Zr4Fe2In5 (P2/m)

The starting structure is that of Zr4Co2In5 (P2/m), with Co replaced by Fe.

VASP relaxed the atoms and the lattice in PBE, with PBE PAW potentials (Fe_pv, Zr_sv, In_d), a 520 eV cutoff, Gaussian smearing of 0.1 eV and 8×3×2 k-points along the computed cell's own vectors. The spins are collinear and spin–orbit coupling is left out, so no moment has an orbital part. An atom's moment is the part within a sphere round it, so the atoms' moments needn't add up to the cell's. In a test, such moments on V to Ni lay typically 0.2 to 0.4 μB from measured ordered moments. In a test, a search of spin orders like the one below ended with antiparallel spins for three in four known antiferromagnets, and with parallel ones for seven in eight ferromagnets.

Computing times, on virtual CPUs of a shared server
Method | k-points | Work | Runs | Total CPU time
PBE (VASP) | 8×3×2 | 1 cell of 22 atoms, relaxed | 8 | 15 h
A total includes any relaxation, mostly from another method's geometry, and further runs for band edges, spin states, other properties or references, whose cells and meshes can differ.

The PBE formation energy is against the pure elements, each relaxed by the same method, and has no fitted corrections. In a test on known compounds, such values lay typically 0.05 eV per atom from measured enthalpies, and over 0.18 in one case of ten. It doesn't show whether the crystal is stable against other compounds.

The crystal is monoclinic (P2/m). Its 22-atom cell in POSCAR format:
Zr4Fe2In5
1.0
0 3.3 0
-0.7524 0 9.0998
15.1622 0 0.0122
Fe Zr In
4 8 10
Direct
0 0.3666 0.4617
0 0.6334 0.0383
0 0.3666 0.9617
0 0.6334 0.5383
0.5 0.4385 0.1001
0.5 0.1603 0.4082
0.5 0.5615 0.3999
0.5 0.8397 0.0918
0.5 0.4385 0.6001
0.5 0.1603 0.9082
0.5 0.5615 0.8999
0.5 0.8397 0.5918
0 0.6658 0.229
0 0.8595 0.4224
0 0 0.25
0 0.1405 0.0776
0 0.3342 0.271
0 0.6658 0.729
0 0.8595 0.9224
0 0 0.75
0 0.1405 0.5776
0 0.3342 0.771

Spin moments in μB, in the same order of atoms:
PBE: 0.83 −0.83 −0.83 0.83 0.12 −0.10 −0.12 0.10 −0.12 0.10 0.12 −0.10 0.00 0.00 0.00 0.00 0.00 0.00 0.00 0.00 0.00 0.00

Net spin moment of the 22-atom cell: PBE gives 0.00 μB
Formation energy: PBE gives −0.295 eV/atom
Volume: PBE gives 20.70 Å³ per atom

In PBE the state given has antiparallel spins that cancel, and no gap or one of under 0.1 eV. Its spins started with sizes of 3 μB on Fe. The cell was doubled to hold this order. The crystal was first relaxed from a start with parallel spins, and two other patterns of signs were then tried at that geometry. The lower lay 2 meV per atom of Fe below the first state, so it was relaxed in its turn and is the one given. The first had parallel spins, with a net moment of 2.14 μB for this cell. So small a difference leaves the true order open. The relaxation kept the symmetry of the atoms and their starting spins. Any distortions of under 0.02 Å were then averaged out.